Crystal record: CoNiIn2 (P4/mmm)

The starting structure is that of CoNiAl2 (P4/mmm), with Al replaced by In.

The geometry is from PBEsol (our DFT code, 420 eV cutoff) under symmetry constraints. Values from the machine-learned potential MACE-MPA-0, r2SCAN (our DFT code) and RPBE (VASP) follow a separate relaxation.

Computing times, on virtual CPUs of a shared Intel Xeon (Granite Rapids) server
Method | k-points | One run
PBEsol (our DFT code) | 12×12×6 | 2.4 min on 1 CPU
RPBE (VASP) | 12×12×6 | not given
r2SCAN (our DFT code) | 12×12×6 | 1.9 min on 1 CPU
MACE-MPA-0 | n/a | under 1 s on 1 CPU
One run is the wall time to compute the 4-atom cell from scratch, at fixed geometry with those k-points, plus any analysis of its bands, orbitals and charges, which differs between methods.

The density of states is a broadened average over interpolated bands, and can be 20% or more from the value at the Fermi level itself. The Fermi velocity is from interpolated bands, which at times puts it 10 to 20% too low. Bulk CoNiIn2 was computed with parallel spins. At its relaxed geometry under PBEsol, the lower of two antiparallel starts ends within 15 meV per magnetic atom, so the true order is left open.

The crystal is tetragonal (P4/mmm). Its primitive cell in POSCAR format:
CoNiIn2
1.0
-3.1089 0 0
0 -3.1089 0
0 0 6.1133
Co Ni In
1 1 2
Direct
0.5 0.5 0
0.5 0.5 0.5
0 0 0.7516
0 0 0.2484

Property | PBEsol | MACE-MPA-0 | r2SCAN | RPBE
Formation energy (eV/atom) | −0.013 | 0.009 | 0.016 | 0.047
Spin moment per atom (μB) | 0.18 | n/a | 0.31 | 0.21
Volume per atom (Å³) | 14.77 | 15.45 | 15.20 | 16.05
Bulk modulus (GPa) | 143 | 123 | n/a | n/a
Density of states at E_F (states/eV per atom) | 0.51 | n/a | 0.43 | 0.51
Shear modulus (GPa) | 54 | 47 | n/a | n/a
Debye temperature from elasticity (K) | 321 | 302 | n/a | n/a
Highest phonon at Γ (cm⁻¹) | 197 | 169 | n/a | n/a
Mean Fermi velocity (10⁵ m/s) | 5.0 | n/a | 6.1 | 5.2

It has no band gap in PBEsol, and the states at the Fermi level are mainly Co d and Ni d.

At 0 K, PBEsol finds no imaginary vibration at the zone centre.